Computed properties of Ru2CoNiAl4 (I4/mmm)

The starting structure is that of RuCoAl2 (P4/mmm), with 1/2 of the Co replaced by Ni in one ordered arrangement.

Our DFT code relaxed the cell in r2SCAN, with our DFT code's soft PAW datasets, plane waves to 500 eV, Gaussian smearing of 0.1 eV. That geometry also served for the hybrid HSE06 (our DFT code). A copy was also relaxed with PBEsol (our DFT code) and the machine-learned potential SevenNet-l3i5.

Computing times, on virtual CPUs of a shared AMD EPYC server
Method | k-points | One run
r2SCAN (our DFT code) | 10×10×10 | 1.8 min on 1 CPU
r2SCAN (VASP) | 10×10×10 | not given
PBEsol (our DFT code) | 10×10×10 | 42 s on 1 CPU
TM (VASP) | 10×10×10 | not given
r2SCAN (our DFT code, second run) | 10×10×10 | 76 s on 1 CPU
HSE06 (our DFT code) | 10×10×10 | 3.2 min on 12 CPUs
HISS (our DFT code) | 10×10×10 | 3.7 min on 12 CPUs
SevenNet-l3i5 | n/a | under 1 s on 1 CPU
One run is the wall time to compute the 8-atom cell from scratch, at fixed geometry with those k-points, plus any analysis of its bands, orbitals and charges, which differs between methods.

The properties listed below are for a state with no moment on Co or Ni. HSE06 tends to make a metal's bands too wide and its moments too large, so a GGA is often nearer to measurement. The density of states is a broadened average over interpolated bands, and can be 20% or more from the value at the Fermi level itself.

The crystal is tetragonal, I4/mmm (No. 139), with a = 4.165 Å, c = 11.502 Å. Its sites are Al 8g (0, 1/2, 0.1237); Co 2b (0, 0, 1/2); Ni 2a (0, 0, 0); Ru 4e (0, 0, 0.2501).

At 0 K, PBEsol finds no imaginary vibration at the zone centre.

Formation energy (eV/atom): r2SCAN gives −0.674, PBEsol gives −0.649, SevenNet-l3i5 gives −0.671
Volume per atom (Å³): r2SCAN gives 12.47, PBEsol gives 12.41, SevenNet-l3i5 gives 12.87
Bulk modulus (GPa): PBEsol gives 197, SevenNet-l3i5 gives 190
Density of states at E_F (states/eV per atom): r2SCAN gives 0.46, HSE06 gives 0.29, PBEsol gives 0.50
Shear modulus (GPa): PBEsol gives 110, SevenNet-l3i5 gives 62
Debye temperature from elasticity (K): PBEsol gives 562, SevenNet-l3i5 gives 428
Highest phonon at Γ (cm⁻¹): PBEsol gives 375, SevenNet-l3i5 gives 334

It has no band gap in r2SCAN, and the states at the Fermi level are mainly Ru d and Co d. It has none in HSE06 or HISS either.